Relaxed structures: UNiO4

One point defect at a time was put into UNiO4: O vacancy (next to 1 Ni and 2 U); O vacancy (next to 2 Ni and 1 U); Ni vacancy. The perfect cell has 24 atoms. In each cell the atoms and the lattice relaxed.

A neutral O vacancy (next to 1 Ni and 2 U) in UNiO4 (Imma), 24-atom cell, spin-polarized, relaxed in PBEsol (VASP):
23
Lattice="0 -0.1015 6.2677 -6.5307 0 0 0 -6.7165 0.1065" pbc="T T T"
O -5.281 -1.767 0.404
O -1.25 -1.767 0.404
U -3.265 -1.768 0.686
O -3.265 -3.765 1.218
O 0 -6.472 1.994
O 0 -3.728 1.967
U 0 -1.736 2.687
O -4.457 -1.616 2.843
O -2.074 -1.616 2.843
Ni -3.265 -3.381 3.131
Ni -3.265 -0.085 3.127
O -4.452 -5.208 3.477
O -2.078 -5.208 3.477
U 0 -5.104 3.656
O 0 -0.364 4.342
O 0 -3.114 4.379
O -3.265 -3.027 5.063
U -3.265 -4.998 5.569
O -3.265 -0.284 5.608
O -5.294 -5.087 5.948
O -1.237 -5.087 5.948
Ni 0 -3.482 6.308
Ni 0 -6.789 6.353

A neutral O vacancy (next to 1 Ni and 2 U) in UNiO4 (Imma), 24-atom cell, spin-polarized, relaxed in r2SCAN (VASP) (doubtful):
23
Lattice="0 -0.0836 6.3893 -6.5323 0 0 0 -6.814 0.0877" pbc="T T T"
O -5.234 -1.737 0.345
O -1.298 -1.737 0.345
U -3.266 -1.758 0.581
O -3.266 -3.759 1.202
O 0 -6.643 2.022
O 0 -3.655 1.985
O -4.466 -1.709 2.896
O -2.066 -1.709 2.896
U 0 -1.75 2.903
Ni -3.266 -3.442 3.168
Ni -3.266 -0.117 3.266
O -4.45 -5.192 3.557
O -2.082 -5.192 3.557
U 0 -5.155 3.587
O 0 -0.364 4.446
O 0 -3.179 4.489
O -3.266 -3.091 5.148
O -3.266 -0.274 5.502
U -3.266 -5.059 5.725
O -5.249 -5.196 6.135
O -1.284 -5.196 6.135
Ni 0 -3.514 6.429
Ni 0 -6.872 6.463

A neutral O vacancy (next to 2 Ni and 1 U) in UNiO4 (Imma), 24-atom cell, spin-polarized, relaxed in PBEsol (VASP):
23
Lattice="-0.0794 0 6.1811 -6.52 0 0.076 0 -6.758 0" pbc="T T T"
Ni -6.451 -3.372 0.141
Ni -6.451 -0.007 0.141
U -2.97 -1.69 0.42
O -0.776 -1.69 0.371
O -3.376 -6.566 1.206
O -3.376 -3.571 1.206
O -6.525 -6.463 1.979
O -6.525 -3.674 1.979
O -4.527 -1.69 2.699
O -2.06 -1.69 2.677
U -6.535 -1.69 2.814
Ni -3.327 -3.373 3.111
Ni -3.327 -0.006 3.111
O -2.13 -5.069 3.266
U -0.136 -5.069 3.543
O -4.584 -5.069 3.582
O -6.527 -3.085 4.476
O -6.527 -0.294 4.476
O -3.265 -2.991 4.997
O -3.265 -0.388 4.997
U -3.528 -5.069 5.746
O -1.623 -5.069 5.82
O -5.569 -5.069 6.03

A neutral O vacancy (next to 2 Ni and 1 U) in UNiO4 (Imma), 24-atom cell, spin-polarized, relaxed in r2SCAN (VASP) (doubtful):
23
Lattice="-0.1866 0 6.4044 -6.5643 0 0.1913 0 -6.8922 0" pbc="T T T"
Ni -0.141 -6.716 0.027
Ni -0.141 -3.622 0.027
U -2.959 -1.723 0.263
O -0.815 -1.723 0.411
O -3.427 -6.803 1.302
O -3.427 -3.536 1.302
O -6.584 -6.654 2.18
O -6.584 -3.684 2.18
O -2.106 -1.723 2.946
U -0.124 -1.723 2.943
O -4.728 -1.723 3.065
Ni -3.386 -3.446 3.257
Ni -3.386 0 3.257
O -2.058 -5.169 3.391
U -6.644 -5.169 3.709
O -4.625 -5.169 3.661
O -0.138 -3.226 4.503
O -0.138 -0.22 4.503
O -3.351 -3.16 5.197
O -3.351 -0.286 5.197
U -3.6 -5.169 6.223
O -5.643 -5.169 6.282
O -1.568 -5.169 6.279

A neutral Ni vacancy in UNiO4 (Imma), 24-atom cell, spin-polarized, relaxed in r2SCAN (VASP):
{"group": "P2/m", "cell": {"a": 6.244, "b": 6.464, "c": 6.913, "beta": 90.44}, "sites": [["Ni", "1a", 0, 0, 0], ["Ni", "1e", 0.5, 0.5, 0], ["Ni", "1h", 0.5, 0.5, 0.5], ["O", "2m", 0.298, 0, 0.0299], ["O", "2m", 0.3091, 0, 0.4653], ["O", "2n", 0.2014, 0.5, 0.0358], ["O", "2n", 0.2064, 0.5, 0.4699], ["O", "4o", 0.0432, 0.2032, 0.7839], ["O", "4o", 0.4637, 0.3103, 0.7386], ["U", "2m", 0.4474, 0, 0.7394], ["U", "2n", 0.0446, 0.5, 0.7553]]}
